Relaxed structures: VSe

In VSe, one V atom in 16 was replaced by Ta, Pt or Au. All runs used one cell of 32 atoms, in which the atoms and the lattice relaxed.

Ta substituting for V in VSe (Cmcm), 1 in 16, spin-polarized, relaxed in r2SCAN:
{"group": "C2/m", "cell": {"a": 12.056, "b": 15.43, "c": 8.763, "beta": 133.43}, "sites": [["Se", "4i", 0.201, 0.5, 0.6556], ["Se", "4i", 0.2047, 0, 0.6603], ["Se", "8j", 0.0451, 0.3756, 0.8393], ["Se", "8j", 0.0458, 0.1269, 0.84], ["Se", "8j", 0.2058, 0.2494, 0.6603], ["Ta", "2a", 0, 0, 0], ["V", "2b", 0, 0.5, 0], ["V", "4e", 0.25, 0.25, 0], ["V", "4g", 0, 0.2522, 0], ["V", "4h", 0, 0.1253, 0.5], ["V", "4h", 0, 0.3736, 0.5], ["V", "4i", 0.2466, 0, 0.9997], ["V", "8j", 0.2487, 0.1241, 0.4968]]}

Ta substituting for V in VSe (Cmcm), 1 in 16, spin-polarized, relaxed in PBEsol (doubtful):
{"group": "C2/m", "cell": {"a": 11.838, "b": 14.749, "c": 8.454, "beta": 134.35}, "sites": [["Se", "4i", 0.0432, 0, 0.7373], ["Se", "4i", 0.0512, 0.5, 0.7522], ["Se", "8j", 0.0506, 0.2507, 0.7566], ["Se", "8j", 0.198, 0.3685, 0.2278], ["Se", "8j", 0.2118, 0.1202, 0.2781], ["Ta", "2a", 0, 0, 0], ["V", "2b", 0, 0.5, 0], ["V", "4f", 0.25, 0.25, 0.5], ["V", "4g", 0, 0.2307, 0], ["V", "4h", 0, 0.1284, 0.5], ["V", "4h", 0, 0.3734, 0.5], ["V", "4i", 0.2456, 0.5, 0.4692], ["V", "8j", 0.2334, 0.1228, 0.0048]]}

Pt substituting for V in VSe (Cmcm), 1 in 16, spin-polarized, relaxed in r2SCAN (doubtful):
{"group": "C2/m", "cell": {"a": 12.042, "b": 15.392, "c": 8.764, "beta": 133.28}, "sites": [["Pt", "2a", 0, 0, 0], ["Se", "4i", 0.2033, 0.5, 0.6541], ["Se", "4i", 0.2053, 0, 0.6627], ["Se", "8j", 0.0417, 0.1268, 0.8349], ["Se", "8j", 0.0467, 0.3753, 0.8415], ["Se", "8j", 0.2049, 0.2507, 0.6609], ["V", "2b", 0, 0.5, 0], ["V", "4e", 0.25, 0.25, 0], ["V", "4g", 0, 0.2499, 0], ["V", "4h", 0, 0.1245, 0.5], ["V", "4h", 0, 0.3758, 0.5], ["V", "4i", 0.2487, 0, 0.0007], ["V", "8j", 0.2466, 0.3742, 0.4934]]}

Pt substituting for V in VSe (Cmcm), 1 in 16, spin-polarized, relaxed in PBEsol (doubtful):
{"group": "C2/m", "cell": {"a": 11.791, "b": 15.166, "c": 8.395, "beta": 134.43}, "sites": [["Pt", "2a", 0, 0, 0], ["Se", "4i", 0.0428, 0.5, 0.3436], ["Se", "4i", 0.0581, 0, 0.3567], ["Se", "8j", 0.0484, 0.2475, 0.3474], ["Se", "8j", 0.2023, 0.3778, 0.1429], ["Se", "8j", 0.2035, 0.1306, 0.1654], ["V", "2b", 0, 0.5, 0], ["V", "4e", 0.25, 0.25, 0], ["V", "4g", 0, 0.2565, 0], ["V", "4h", 0, 0.1225, 0.5], ["V", "4h", 0, 0.3721, 0.5], ["V", "4i", 0.2446, 0, 0.0061], ["V", "8j", 0.2363, 0.3738, 0.473]]}

Au substituting for V in VSe (Cmcm), 1 in 16, spin-polarized, relaxed in r2SCAN:
{"group": "C2/m", "cell": {"a": 12.081, "b": 15.436, "c": 8.775, "beta": 133.17}, "sites": [["Au", "2a", 0, 0, 0], ["Se", "4i", 0.0421, 0.5, 0.3385], ["Se", "4i", 0.0484, 0, 0.3488], ["Se", "8j", 0.0447, 0.2486, 0.3384], ["Se", "8j", 0.2053, 0.3757, 0.1588], ["Se", "8j", 0.2132, 0.1304, 0.169], ["V", "2b", 0, 0.5, 0], ["V", "4e", 0.25, 0.25, 0], ["V", "4g", 0, 0.2503, 0], ["V", "4h", 0, 0.1245, 0.5], ["V", "4h", 0, 0.3726, 0.5], ["V", "4i", 0.2475, 0, 0.003], ["V", "8j", 0.2467, 0.3744, 0.4953]]}

Au substituting for V in VSe (Cmcm), 1 in 16, spin-polarized, relaxed in PBEsol:
{"group": "C2/m", "cell": {"a": 11.803, "b": 15.231, "c": 8.433, "beta": 134.22}, "sites": [["Au", "2a", 0, 0, 0], ["Se", "4i", 0.0409, 0.5, 0.3418], ["Se", "4i", 0.0583, 0, 0.3644], ["Se", "8j", 0.0487, 0.2474, 0.3462], ["Se", "8j", 0.2026, 0.3778, 0.1439], ["Se", "8j", 0.2078, 0.1331, 0.1685], ["V", "2b", 0, 0.5, 0], ["V", "4e", 0.25, 0.25, 0], ["V", "4g", 0, 0.2565, 0], ["V", "4h", 0, 0.1234, 0.5], ["V", "4h", 0, 0.3713, 0.5], ["V", "4i", 0.2423, 0, 0.0041], ["V", "8j", 0.2363, 0.3741, 0.4735]]}
